Relaxed structures from a DFT study of interstitial C in GeSi (F-43m)

They can include metastable forms and reference structures, such as a clean host or a free molecule. Learned potentials proposed many of the starting structures, and made any amorphous part.

A periodic cell (CGe64Si64, charge -2), relaxed in r2SCAN:
129
Lattice="-11.0936 0 11.0936 0 11.0936 11.0936 -11.0936 11.0936 0" pbc="T T T"
C -2.786 4.477 2.759
Ge -8.295 5.559 2.774
Ge -11.081 8.311 2.769
Ge -8.345 11.121 2.787
Ge -11.08 13.825 2.766
Ge -3.225 6.291 3.236
Si -3.959 3.881 3.946
Si -6.844 6.933 4.112
Si -9.674 9.668 4.167
Si -12.444 12.434 4.176
Ge -5.294 5.501 5.286
Ge -8.269 8.268 5.535
Ge -8.289 2.808 5.568
Ge -11.083 5.553 5.555
Ge -13.872 8.321 5.558
Ge -11.07 11.045 5.552
Ge -13.854 13.771 5.583
Si -4.116 6.928 6.839
Si -6.867 4.25 6.863
Si -6.919 9.702 6.915
Si -9.708 12.477 6.926
Si -12.498 15.256 6.894
Si -9.688 6.929 6.952
Si -12.48 9.698 6.954
Si -15.274 12.463 6.953
Ge -8.322 0.024 8.319
Ge -11.1 2.782 8.347
Ge -5.571 2.807 8.285
Ge -8.345 5.495 8.339
Ge -13.868 5.557 8.339
Ge -2.775 5.56 8.291
Ge -16.641 8.338 8.338
Ge -11.095 8.302 8.34
Ge -5.537 8.267 8.262
Ge -13.872 11.114 8.315
Ge -8.311 11.091 8.307
Ge -2.788 11.119 8.342
Ge -11.093 13.893 8.293
Si -12.49 6.934 9.75
Si -6.953 6.925 9.68
Si -9.708 9.716 9.704
Si -4.17 9.666 9.669
Si -15.26 9.767 9.69
Si -18.037 12.531 9.688
Si -12.478 12.509 9.688
Si -6.929 12.476 9.704
Si -15.262 15.269 9.677
Si -9.695 15.259 9.694
Si -12.474 18.03 9.684
Si -9.797 4.198 9.794
Ge -13.856 8.419 11.038
Ge -8.35 2.784 11.098
Ge -16.589 5.578 11.143
Ge -5.557 5.553 11.079
Ge -19.406 8.344 11.092
Ge -8.343 8.298 11.086
Ge -2.771 8.313 11.079
Ge -5.556 11.042 11.064
Ge -16.661 11.146 11.077
Ge -11.083 11.134 11.08
Ge -2.769 13.817 11.076
Ge -13.87 13.896 11.076
Ge -8.294 13.892 11.093
Ge -11.081 16.654 11.078
Ge -11.09 22.177 11.089
Ge -11.262 5.504 11.259
Si -15.311 7.174 12.414
Si -4.182 12.43 12.439
Si -9.751 6.933 12.486
Si -6.96 9.696 12.473
Si -18.082 9.802 12.461
Si -12.471 9.763 12.47
Si -20.803 12.467 12.486
Si -15.254 12.509 12.467
Si -9.692 12.508 12.476
Si -18.042 15.266 12.475
Si -12.474 15.273 12.469
Si -6.897 15.256 12.497
Si -15.262 18.032 12.472
Si -9.686 18.028 12.472
Si -12.479 20.789 12.478
Si -12.669 4.02 12.661
Ge -16.712 8.462 13.82
Ge -5.592 13.764 13.85
Ge -8.34 5.557 13.865
Ge -5.56 8.322 13.865
Ge -11.038 8.418 13.853
Ge -13.87 11.133 13.867
Ge -8.318 11.112 13.869
Ge -16.648 13.885 13.863
Ge -11.082 13.895 13.866
Ge -13.868 16.652 13.864
Ge -13.866 22.179 13.861
Si -20.833 15.26 15.238
Si -12.404 7.173 15.316
Si -15.253 9.742 15.251
Si -9.691 9.766 15.258
Si -18.042 12.507 15.258
Si -12.471 12.509 15.253
Si -6.959 12.46 15.273
Si -15.26 15.269 15.256
Si -9.684 15.268 15.258
Si -18.044 18.034 15.257
Si -12.477 18.032 15.26
Si -15.257 20.798 15.253
Ge -11.134 5.579 16.596
Ge -8.336 8.339 16.639
Ge -16.639 11.126 16.638
Ge -19.433 13.896 16.642
Ge -13.867 13.886 16.646
Ge -16.65 22.175 16.648
Ge -13.823 8.458 16.708
Ge -11.08 11.145 16.658
Ge -16.653 16.651 16.65
Si -15.26 12.508 18.041
Si -9.691 12.529 18.033
Si -18.045 15.273 18.044
Si -12.478 15.266 18.041
Si -20.824 18.033 18.006
Si -15.261 18.033 18.044
Si -18.037 20.8 18.037
Si -12.464 9.8 18.078
Ge -11.093 8.345 19.405
Ge -16.643 13.898 19.433
Ge -19.419 16.683 19.422
Si -12.487 12.463 20.799
Si -15.238 15.259 20.834
Si -18.002 18.03 20.831
Si -20.793 20.805 20.792

A periodic cell (CGe64Si64, charge -1, atomic moments summing to 0.5 μB), relaxed in r2SCAN:
129
Lattice="-11.0936 0 11.0936 0 11.0936 11.0936 -11.0936 11.0936 0" pbc="T T T"
Ge -5.549 5.556 0.024
Ge -2.786 5.43 2.72
Ge -8.294 5.562 2.774
Ge -11.083 8.322 2.765
Ge -11.092 13.841 2.769
Si -4.195 4.098 4.137
Si -6.897 6.922 4.185
Si -9.691 9.702 4.157
Si -12.483 12.464 4.162
C -2.931 7.18 5.434
Ge -11.085 5.559 5.547
Ge -8.301 8.318 5.544
Ge -11.088 11.079 5.545
Ge -13.87 13.851 5.548
Ge -5.585 5.453 5.553
Ge -8.334 13.876 5.551
Ge -11.071 16.567 5.561
Si -4.015 6.733 6.763
Si -6.956 4.116 6.937
Si -9.692 6.937 6.937
Si -12.479 9.699 6.937
Si -6.889 9.692 6.918
Si -15.257 12.464 6.934
Si -9.688 12.452 6.935
Si -12.461 15.2 6.965
Ge -5.397 8.259 8.163
Ge -11.085 2.808 8.334
Ge -8.303 5.543 8.317
Ge -13.87 5.561 8.332
Ge -16.655 8.321 8.333
Ge -11.089 8.316 8.327
Ge -0.019 8.322 8.304
Ge -13.872 11.08 8.328
Ge -8.293 11.063 8.316
Ge -16.648 13.845 8.325
Ge -11.083 13.812 8.337
Ge -13.861 16.584 8.345
Ge -8.338 16.648 8.329
Si -6.87 6.954 9.633
Si -9.703 4.191 9.722
Si -12.481 6.94 9.726
Si -15.263 9.705 9.72
Si -9.698 9.698 9.717
Si -4.153 9.686 9.66
Si -12.478 12.446 9.73
Si -18.037 12.471 9.715
Si -6.931 12.472 9.704
Si -15.259 15.237 9.703
Si -9.711 15.235 9.706
Si -12.49 18.016 9.689
Ge -8.324 2.783 11.094
Ge -11.098 5.553 11.118
Ge -5.549 5.55 11.068
Ge -19.405 8.34 11.099
Ge -13.875 8.323 11.113
Ge -8.322 8.28 11.084
Ge -2.774 8.319 11.075
Ge -16.644 11.103 11.105
Ge -11.101 11.054 11.129
Ge -5.55 11.056 11.067
Ge -13.859 13.893 11.065
Ge -8.321 13.855 11.097
Ge -2.787 13.854 11.088
Ge -11.082 16.654 11.081
Si -12.474 4.106 12.447
Si -15.273 12.567 12.423
Si -15.233 6.918 12.51
Si -9.784 6.974 12.544
Si -18 9.695 12.505
Si -12.513 9.698 12.539
Si -6.954 9.69 12.466
Si -4.168 12.445 12.459
Si -20.793 12.469 12.474
Si -9.716 12.472 12.487
Si -6.93 15.236 12.487
Si -18.05 15.292 12.471
Si -12.478 15.272 12.464
Si -15.26 18.03 12.463
Si -9.69 18.03 12.475
Si -12.478 20.794 12.467
Ge -13.883 11.233 13.78
Ge -8.356 5.561 13.865
Ge -16.593 8.324 13.911
Ge -5.559 8.316 13.859
Ge -8.366 11.046 13.871
Ge -19.401 11.096 13.866
Ge -5.568 13.804 13.856
Ge -16.66 13.909 13.851
Ge -11.087 13.896 13.859
Ge -13.869 16.654 13.857
Ge -13.867 22.173 13.861
Ge -11.299 8.26 14.059
Si -15.336 9.965 15.146
Si -6.966 12.438 15.247
Si -18.056 12.532 15.243
Si -12.478 12.523 15.249
Si -20.799 15.228 15.248
Si -15.263 15.277 15.248
Si -9.693 15.272 15.248
Si -12.476 18.033 15.248
Si -15.262 20.793 15.25
Si -9.778 9.69 15.282
Si -18.051 18.034 15.251
Si -12.712 6.679 15.435
Ge -13.617 9.026 16.381
Ge -8.345 8.323 16.645
Ge -13.868 13.902 16.638
Ge -8.314 13.871 16.626
Ge -16.656 16.656 16.64
Ge -13.871 19.41 16.64
Ge -16.652 22.174 16.643
Ge -16.694 11.19 16.65
Ge -11.034 11.206 16.659
Si -15.258 12.527 18.032
Si -9.671 12.546 18.04
Si -18.042 15.268 18.029
Si -12.478 15.276 18.033
Si -20.824 18.014 18.018
Si -15.263 18.034 18.034
Si -18.044 20.796 18.033
Si -12.382 9.921 18.126
Ge -8.332 11.103 19.414
Ge -16.653 13.892 19.424
Ge -13.881 11.175 19.462
Si -12.473 12.517 20.817
Si -15.258 15.267 20.813
Si -18.035 18.023 20.814
Si -20.809 20.794 20.79
Ge -11.095 11.095 22.177

A periodic cell (CGe64Si64, charge +1, atomic moments summing to 0.5 μB), relaxed in r2SCAN:
129
Lattice="-11.0936 0 11.0936 0 11.0936 11.0936 -11.0936 11.0936 0" pbc="T T T"
Ge -2.748 2.753 0.004
Ge -5.542 2.752 2.799
Ge -0.003 2.754 2.75
Ge -2.772 5.539 2.775
Ge -8.303 5.564 2.767
Ge -11.087 8.344 2.758
Si -4.165 4.162 4.166
Si -6.934 6.963 4.153
Si -9.706 9.726 4.151
Si -12.487 12.475 4.153
Ge -2.797 2.754 5.544
Ge -8.298 2.898 5.479
Ge -11.104 5.602 5.536
Ge -5.532 5.589 5.532
Ge -8.318 8.348 5.542
Ge -11.096 11.103 5.545
Ge -8.319 13.86 5.543
Ge -11.119 16.579 5.522
Ge -13.882 8.343 5.554
Si -6.929 4.234 6.93
Si -9.713 6.973 6.928
Si -4.153 6.963 6.934
Si -12.489 9.726 6.934
Si -6.929 9.727 6.929
Si -9.707 12.482 6.933
Si -12.502 15.227 6.936
Si -15.284 12.478 6.954
Ge -8.32 0.775 8.32
Ge -11.163 2.899 8.343
Ge -5.478 2.899 8.299
Ge -13.874 5.565 8.339
Ge -8.321 5.603 8.321
Ge -2.766 5.566 8.304
Ge -11.1 8.348 8.323
Ge -5.541 8.348 8.319
Ge -13.874 11.107 8.328
Ge -8.319 11.103 8.322
Ge -11.098 13.86 8.321
Ge -5.54 13.861 8.321
Ge -8.319 16.615 8.322
Ge -11.136 19.326 8.278
Ge -16.598 8.233 8.364
Si -9.711 4.233 9.711
Si -12.487 6.963 9.707
Si -6.928 6.973 9.713
Si -15.257 9.707 9.698
Si -9.711 9.727 9.711
Si -4.15 9.726 9.707
Si -12.486 12.489 9.716
Si -6.931 12.482 9.709
Si -9.71 15.24 9.711
Si -15.217 15.323 9.732
Si -12.495 18.009 9.72
Si -17.889 12.733 9.847
Ge -11.109 5.589 11.11
Ge -5.535 5.602 11.105
Ge -13.877 8.331 11.107
Ge -8.322 8.348 11.1
Ge -2.757 8.345 11.089
Ge -16.643 11.089 11.09
Ge -11.102 11.103 11.103
Ge -5.543 11.103 11.098
Ge -13.869 13.882 11.096
Ge -8.32 13.861 11.1
Ge -11.094 16.628 11.095
Ge -5.519 16.58 11.121
Ge -8.278 19.325 11.137
Ge -8.343 2.899 11.165
Si -20.78 12.477 12.45
Si -12.417 20.831 12.418
Si -12.474 4.162 12.475
Si -15.253 6.923 12.482
Si -9.706 6.963 12.488
Si -18.036 9.708 12.476
Si -12.487 9.718 12.488
Si -6.933 9.726 12.491
Si -15.257 12.494 12.477
Si -9.715 12.489 12.487
Si -4.151 12.474 12.489
Si -6.934 15.227 12.504
Si -18.002 15.324 12.517
Si -12.488 15.262 12.489
Si -9.719 18.007 12.497
Si -15.238 18.072 12.495
Ge -8.337 5.567 13.877
Ge -16.629 8.332 13.856
Ge -11.105 8.331 13.879
Ge -5.552 8.343 13.883
Ge -19.406 11.107 13.86
Ge -13.867 11.113 13.867
Ge -8.327 11.108 13.875
Ge -16.639 13.882 13.866
Ge -11.096 13.883 13.869
Ge -13.867 16.663 13.868
Ge -13.866 22.172 13.869
Si -15.246 9.718 15.247
Si -18.018 12.489 15.248
Si -20.798 15.227 15.232
Si -15.246 15.262 15.246
Si -9.731 15.322 15.219
Si -18.014 18.009 15.241
Si -12.494 18.073 15.239
Si -12.479 6.923 15.256
Si -9.697 9.707 15.258
Si -12.477 12.494 15.257
Si -6.953 12.477 15.286
Si -15.315 20.828 15.317
Ge -13.856 8.332 16.63
Ge -16.631 11.104 16.633
Ge -11.091 11.088 16.643
Ge -13.865 13.883 16.64
Ge -16.639 16.628 16.642
Ge -19.457 19.327 16.599
Ge -16.785 22.166 16.787
Si -9.846 12.732 17.889
Si -12.475 9.708 18.037
Si -15.246 12.489 18.02
Si -18.023 15.24 18.025
Si -12.516 15.324 18.003
Si -20.827 17.949 18
Si -15.238 18.008 18.016
Si -18.169 20.571 18.171
Ge -13.859 11.108 19.408
C -19.411 21.075 19.419
Si -20.658 20.568 20.659
Si -12.447 12.477 20.782
Si -15.23 15.226 20.8
Si -17.998 17.949 20.83
Ge -22.039 22.164 22.041

A periodic cell (CGe64Si64), relaxed in r2SCAN:
129
Lattice="-11.0936 0 11.0936 0 11.0936 11.0936 -11.0936 11.0936 0" pbc="T T T"
Ge -2.774 2.781 0.007
Ge -8.32 8.341 0.023
Ge -11.094 11.103 0.017
Ge -5.54 2.781 2.772
Ge -5.557 8.333 2.783
Ge -13.858 11.085 2.783
Ge -8.468 11.049 2.937
Si -4.181 4.213 4.143
Si -12.596 12.692 4.051
Si -6.899 6.901 4.153
Si -9.862 9.473 4.354
Ge -8.311 2.768 5.547
Ge -16.624 11.102 5.544
Ge -2.826 2.88 5.563
Ge -11.088 5.541 5.55
Ge -5.544 5.545 5.563
Ge -8.259 8.23 5.563
Ge -5.557 11.106 5.553
Ge -11.072 11.785 5.558
C -10.938 9.931 5.704
Si -12.298 9.473 6.772
Si -6.908 4.13 6.942
Si -4.171 6.961 6.936
Si -6.95 9.71 6.913
Si -15.206 12.47 6.922
Si -12.481 15.322 6.937
Si -9.676 6.886 6.963
Si -9.578 12.753 7.05
Ge -13.706 11.048 8.171
Ge -11.092 2.767 8.329
Ge -8.301 5.494 8.339
Ge -2.783 5.585 8.334
Ge -16.618 8.34 8.318
Ge -5.566 8.339 8.321
Ge -19.404 11.1 8.329
Ge -8.35 11.094 8.287
Ge -2.779 11.103 8.329
Ge -16.607 13.836 8.326
Ge -5.551 13.875 8.324
Ge -11.079 8.233 8.374
Ge -11.102 13.997 8.389
Si -15.183 9.735 9.648
Si -9.697 4.13 9.732
Si -12.486 6.902 9.737
Si -6.938 6.931 9.701
Si -9.727 9.711 9.684
Si -4.166 9.714 9.709
Si -18.013 12.475 9.721
Si -12.458 12.479 9.664
Si -6.95 12.479 9.688
Si -15.247 15.258 9.703
Si -9.682 15.326 9.747
Si -12.478 18.053 9.723
Ge -11.077 5.546 11.095
Ge -5.549 5.545 11.088
Ge -16.638 5.565 11.095
Ge -13.857 8.333 11.081
Ge -8.319 8.339 11.071
Ge -2.78 8.336 11.108
Ge -16.635 11.076 11.099
Ge -11.087 11.105 11.081
Ge -5.55 11.107 11.089
Ge -19.408 13.837 11.128
Ge -13.863 13.843 11.065
Ge -8.314 13.874 11.087
Ge -11.098 16.66 11.115
Si -12.496 4.212 12.459
Si -15.264 6.978 12.469
Si -9.704 6.96 12.467
Si -12.478 9.727 12.47
Si -6.932 9.714 12.471
Si -20.812 12.47 12.53
Si -15.259 12.481 12.472
Si -9.701 12.489 12.472
Si -4.154 12.483 12.486
Si -12.482 15.231 12.461
Si -18.028 15.259 12.485
Si -6.926 15.259 12.473
Si -15.253 18.022 12.479
Si -9.697 18.022 12.478
Si -12.468 20.8 12.493
Si -18.085 9.736 12.552
Ge -11.079 2.876 13.818
Ge -13.885 16.593 13.847
Ge -11.115 19.354 13.838
Ge -13.876 5.592 13.858
Ge -8.306 5.585 13.855
Ge -11.089 8.343 13.858
Ge -5.534 8.336 13.857
Ge -13.87 11.101 13.863
Ge -8.311 11.102 13.859
Ge -16.666 13.844 13.867
Ge -11.087 13.865 13.865
Ge -8.312 16.63 13.865
Si -12.484 6.972 15.249
Si -9.701 9.725 15.25
Si -12.506 17.975 15.226
Si -15.262 9.727 15.255
Si -18.066 12.481 15.273
Si -12.481 12.486 15.252
Si -6.922 12.485 15.251
Si -15.271 15.231 15.25
Si -20.796 15.321 15.251
Si -9.701 15.252 15.256
Si -18.011 18.053 15.254
Si -15.243 20.799 15.263
Ge -11.09 5.6 16.643
Ge -13.874 8.343 16.644
Ge -8.308 8.344 16.638
Ge -11.091 11.103 16.641
Ge -13.867 13.867 16.645
Ge -19.337 14.002 16.627
Ge -16.618 16.661 16.634
Ge -13.9 19.35 16.614
Si -12.482 9.726 18.033
Si -15.258 12.489 18.032
Si -9.7 12.483 18.033
Si -12.475 15.252 18.032
Si -15.257 18.021 18.035
Si -20.79 18.068 18.036
Si -18.013 20.818 18.03
Si -17.984 15.329 18.051
Ge -11.094 8.344 19.426
Ge -13.868 16.63 19.419
Ge -19.396 16.695 19.43
Si -12.481 12.485 20.812
Si -15.259 15.259 20.807
Si -18.009 18.078 20.818
Si -20.796 20.818 20.815

A periodic cell (CGe27Si27, charge -2), relaxed in r2SCAN:
55
Lattice="-8.3202 0 8.3202 0 8.3202 8.3202 -8.3202 8.3202 0" pbc="T T T"
Ge -0.972 0.312 0.975
Si -9.661 9.664 4.035
Si -4.125 4.161 4.126
Si -6.937 6.938 4.116
Ge -8.265 2.752 5.536
Ge -5.506 5.575 5.504
Ge -8.314 8.318 5.515
Ge -11.008 11.081 5.471
Ge -5.556 0.017 5.563
Si -6.885 4.188 6.891
Si -9.692 6.93 6.919
Si -4.116 6.942 6.935
Si -12.415 9.738 6.872
Si -6.915 9.709 6.912
Si -9.698 12.484 6.928
C -7.796 0.372 7.81
Ge -5.517 2.756 8.269
Ge -8.295 5.54 8.302
Ge -11.091 8.313 8.3
Ge -5.516 8.32 8.313
Ge -8.311 11.083 8.311
Ge -11.19 13.739 8.31
Si -15.319 9.564 9.34
Si -9.691 4.156 9.682
Si -12.483 6.927 9.699
Si -6.914 6.933 9.696
Si -9.7 9.696 9.702
Si -4.048 9.672 9.664
Si -12.543 12.415 9.726
Si -6.932 12.485 9.702
Si -9.952 14.902 9.945
Ge -13.932 8.337 10.991
Ge -16.549 11.039 10.959
Ge -5.478 11.085 11.015
Ge -11.062 5.543 11.061
Ge -8.296 8.317 11.094
Ge -11.096 11.07 11.103
Ge -13.898 13.838 11.115
Ge -8.319 13.74 11.191
Ge -11.224 16.539 11.219
Si -6.871 9.738 12.427
Si -9.696 6.927 12.48
Si -12.483 9.693 12.487
Si -15.323 12.516 12.502
Si -9.723 12.41 12.559
Si -12.576 15.203 12.577
Ge -10.984 8.336 13.934
Ge -13.865 11.136 13.858
Ge -11.113 13.837 13.904
Ge -16.616 13.971 13.973
Si -9.347 9.56 15.337
Si -12.516 12.518 15.323
Si -15.348 15.559 15.354
Ge -10.98 11.05 16.537
Ge -13.977 13.971 16.619

A periodic cell (CGe27Si27, charge -1, atomic moments summing to 0.5 μB), relaxed in r2SCAN:
55
Lattice="-8.3202 0 8.3202 0 8.3202 8.3202 -8.3202 8.3202 0" pbc="T T T"
Ge -2.744 2.724 0.027
Ge -8.229 8.239 0.028
C -5.943 5.808 1.185
Ge -5.509 2.76 2.792
Ge -2.797 5.508 2.801
Ge -11.052 8.292 2.777
Ge -8.336 11.055 2.792
Ge -8.34 5.527 2.919
Ge -5.586 8.363 2.953
Si -4.138 4.115 4.23
Si -9.711 9.688 4.215
Si -6.994 6.96 4.3
Ge -0.053 5.538 5.503
Ge -5.586 11.063 5.547
Ge -5.546 5.529 5.587
Ge -2.772 8.315 5.589
Ge -11.077 11.061 5.633
Ge -8.386 8.324 5.694
Si -6.946 4.147 6.961
Si -9.826 6.907 7.015
Si -4.156 6.923 6.974
Si -12.515 9.666 6.959
Si -6.955 9.75 7.012
Si -9.674 12.483 6.983
Ge -8.354 5.529 8.335
Ge -5.551 8.317 8.346
Ge -13.879 11.074 8.348
Ge -11.313 8.172 8.437
Ge -8.226 11.216 8.443
Ge -11.077 13.861 8.361
Si -9.721 4.145 9.739
Si -6.968 6.938 9.713
Si -9.76 9.72 9.667
Si -4.142 9.685 9.738
Si -12.49 12.476 9.725
Si -9.642 15.208 9.748
Si -15.231 9.677 9.759
Si -6.818 12.65 9.927
Si -12.8 6.76 9.971
Ge -5.569 5.546 11.092
Ge -8.372 8.336 11.073
Ge -11.106 11.082 11.114
Si -6.979 9.764 12.413
Si -9.756 6.949 12.46
Si -12.474 9.729 12.539
Si -15.271 12.474 12.477
Si -9.74 12.467 12.518
Si -12.487 15.26 12.462
Ge -5.572 8.42 13.732
Ge -11.105 13.839 13.842
Ge -8.335 11.079 13.89
Si -15.281 15.353 15.028
Si -12.391 12.355 15.152
Si -9.652 9.653 15.312
Ge -13.569 14.137 16.021

A periodic cell (CGe27Si27, charge +1, net moment 1 μB), relaxed in HSE06:
55
Lattice="-8.3202 0 8.3202 0 8.3202 8.3202 -8.3202 8.3202 0" pbc="T T T"
Ge -5.529 2.823 2.715
Ge -8.35 10.973 2.747
Ge -2.758 5.509 2.759
Ge -5.543 8.277 2.768
Si -4.163 4.171 4.161
Si -6.942 6.918 4.157
Si -9.743 9.643 4.175
Ge -5.546 0.705 5.549
Ge -2.715 2.827 5.527
Ge -5.548 5.545 5.548
Ge -2.765 8.274 5.544
Ge -8.35 13.742 5.493
Ge -8.381 2.822 5.573
Ge -8.333 8.277 5.554
Ge -5.546 11.024 5.551
Si -6.935 4.173 6.935
Si -9.712 6.89 6.931
Si -4.157 6.917 6.942
Si -6.937 9.656 6.937
Si -9.698 12.479 6.974
Si -12.337 9.894 7.08
Ge -8.34 5.507 8.341
Ge -11.092 8.26 8.326
Ge -5.554 8.276 8.332
Ge -8.318 11.044 8.315
Ge -11.081 13.874 8.338
Ge -5.57 2.828 8.384
Ge -2.743 10.972 8.354
Ge -5.493 13.743 8.355
Si -9.708 4.095 9.712
Si -12.488 6.891 9.706
Si -6.929 6.888 9.713
Si -15.241 9.643 9.676
Si -4.174 9.642 9.743
Si -9.71 9.682 9.708
Si -12.444 12.479 9.722
Si -6.976 12.476 9.696
Si -9.707 15.28 9.712
Ge -8.328 8.258 11.088
Ge -11.102 11.045 11.102
Ge -13.924 13.744 11.069
Ge -8.334 13.87 11.084
Ge -11.215 16.551 11.217
Si -7.081 9.885 12.338
Si -9.719 12.475 12.444
Si -9.704 6.889 12.488
Si -12.479 9.655 12.482
Si -15.285 12.349 12.454
Si -12.626 14.967 12.631
Ge -11.063 13.742 13.926
C -13.86 15.456 13.88
Si -15.113 14.968 15.11
Si -9.675 9.639 15.245
Si -12.449 12.351 15.289
Ge -16.522 16.55 16.525

A periodic cell (CGe27Si27), relaxed in HSE06:
55
Lattice="-8.3202 0 8.3202 0 8.3202 8.3202 -8.3202 8.3202 0" pbc="T T T"
Ge -5.534 2.811 2.736
Ge -8.345 10.986 2.749
Ge -5.55 8.287 2.764
Si -4.161 4.181 4.153
Si -6.947 6.919 4.152
Si -9.751 9.653 4.164
Ge -2.721 2.836 5.526
Ge -5.55 5.548 5.547
Ge -8.335 8.288 5.548
Ge -2.764 8.283 5.545
Ge -5.549 11.044 5.548
Ge -8.356 13.758 5.515
Ge -5.535 0.616 5.553
Ge -8.365 2.814 5.572
Si -6.941 4.182 6.94
Si -9.722 6.894 6.916
Si -4.155 6.92 6.945
Si -6.938 9.668 6.936
Si -12.356 9.906 7.046
Si -9.703 12.472 6.966
Ge -8.348 5.526 8.34
Ge -11.119 8.266 8.296
Ge -5.554 8.285 8.335
Ge -8.33 11.04 8.324
Ge -2.757 10.985 8.344
Ge -11.083 13.861 8.337
Ge -5.565 2.828 8.369
Ge -5.527 13.75 8.363
Si -9.712 4.101 9.707
Si -12.504 6.896 9.692
Si -6.925 6.89 9.719
Si -15.25 9.651 9.663
Si -9.719 9.653 9.7
Si -12.451 12.47 9.717
Si -6.972 12.455 9.71
Si -9.708 15.276 9.713
Si -4.167 9.646 9.752
Ge -11.081 5.527 11.067
Ge -8.317 8.266 11.102
Ge -11.093 11.04 11.091
Ge -13.897 13.762 11.068
Ge -8.335 13.852 11.083
Ge -11.223 16.532 11.226
Si -7.054 9.868 12.376
Si -15.287 12.38 12.45
Si -9.704 12.453 12.449
Si -9.702 6.89 12.49
Si -12.481 9.666 12.48
Si -12.647 14.963 12.67
Ge -11.05 13.745 13.895
C -13.793 15.404 13.949
Si -15.085 14.963 15.084
Si -9.669 9.645 15.255
Si -12.454 12.384 15.286
Ge -16.516 16.531 16.517

A periodic cell (CGe27Si27, charge -1, net moment 1 μB), relaxed in HSE06:
55
Lattice="-8.3202 0 8.3202 0 8.3202 8.3202 -8.3202 8.3202 0" pbc="T T T"
Ge -2.794 2.8 0.008
Ge -5.549 5.549 0.003
Ge -2.793 5.426 2.708
Ge -8.282 5.559 2.749
Si -4.199 4.079 4.108
Si -9.694 9.693 4.14
Si -6.887 6.923 4.164
C -2.936 7.159 5.401
Ge -8.277 2.85 5.54
Ge -5.555 5.46 5.522
Ge -11.089 5.568 5.522
Ge -8.296 8.306 5.528
Ge -11.086 11.072 5.529
Ge -8.291 13.789 5.557
Si -4.002 6.732 6.742
Si -6.932 4.18 6.934
Si -9.695 6.941 6.923
Si -12.479 9.696 6.917
Si -6.885 9.673 6.92
Si -9.665 12.407 6.958
Ge -5.425 8.208 8.171
Ge -5.548 2.762 8.301
Ge -8.302 5.559 8.316
Ge -11.086 8.314 8.316
Ge -8.294 11 8.342
Ge -11.061 13.822 8.305
Si -4.171 9.659 9.645
Si -12.509 12.542 9.647
Si -9.678 4.139 9.662
Si -12.451 6.917 9.709
Si -6.943 7.008 9.677
Si -15.222 9.677 9.698
Si -6.924 12.45 9.693
Si -9.699 15.243 9.675
Si -9.72 9.683 9.755
Ge -5.571 5.578 11.045
Ge -11.106 11.217 10.988
Ge -13.806 8.314 11.114
Ge -2.764 8.309 11.061
Ge -5.586 10.986 11.064
Ge -16.624 11.065 11.063
Ge -8.494 8.205 11.233
Si -12.544 9.949 12.348
Si -15.254 12.496 12.429
Si -12.491 15.264 12.449
Si -7.016 9.665 12.476
Si -9.697 12.518 12.451
Si -9.938 6.65 12.656
Ge -10.796 8.971 13.526
Ge -5.561 8.315 13.846
Ge -13.909 11.153 13.86
Si -12.479 12.512 15.237
Si -15.258 15.238 15.228
Si -9.61 9.879 15.309
Ge -8.318 8.312 16.607

A periodic cell (CGe27Si27, charge -2), relaxed in HSE06:
55
Lattice="-8.3202 0 8.3202 0 8.3202 8.3202 -8.3202 8.3202 0" pbc="T T T"
Ge -0.027 2.754 2.78
C -2.807 4.493 2.774
Ge -8.299 5.564 2.784
Ge -3.282 6.268 3.313
Si -3.967 3.861 3.941
Si -6.837 6.93 4.138
Si -9.659 9.646 4.199
Ge -5.318 5.453 5.299
Ge -8.295 2.833 5.593
Ge -11.102 5.549 5.568
Ge -8.274 8.22 5.559
Ge -11.077 11.001 5.585
Si -4.14 6.921 6.808
Si -6.963 4.337 6.931
Si -6.936 9.693 6.926
Si -9.726 12.489 6.904
Si -9.697 6.909 6.981
Si -12.525 9.726 6.959
Ge -8.33 0.02 8.321
Ge -5.609 2.844 8.272
Ge -2.79 5.566 8.285
Ge -5.568 8.208 8.251
Ge -11.078 8.37 8.281
Ge -8.309 11.12 8.299
Ge -2.791 11.057 8.338
Ge -13.83 5.589 8.39
Ge -8.492 5.432 8.471
Si -4.21 9.627 9.646
Si -6.993 6.903 9.677
Si -12.535 7.162 9.693
Si -15.293 9.799 9.674
Si -9.712 9.76 9.698
Si -12.504 12.509 9.678
Si -6.914 12.482 9.725
Si -9.71 15.254 9.701
Si -9.923 4.041 9.903
Ge -5.578 5.552 11.089
Ge -2.779 8.318 11.095
Ge -8.283 8.374 11.055
Ge -13.948 8.465 11.05
Ge -5.596 10.978 11.064
Ge -11.11 11.14 11.093
Si -9.661 7.165 12.533
Si -6.973 9.716 12.511
Si -12.498 9.764 12.486
Si -15.301 12.495 12.475
Si -9.696 12.504 12.49
Si -12.494 15.254 12.484
Ge -8.372 5.59 13.833
Ge -5.568 8.313 13.88
Ge -11.06 8.454 13.923
Ge -13.888 11.136 13.886
Si -9.692 9.787 15.278
Si -12.479 12.495 15.302
Si -15.267 15.245 15.277
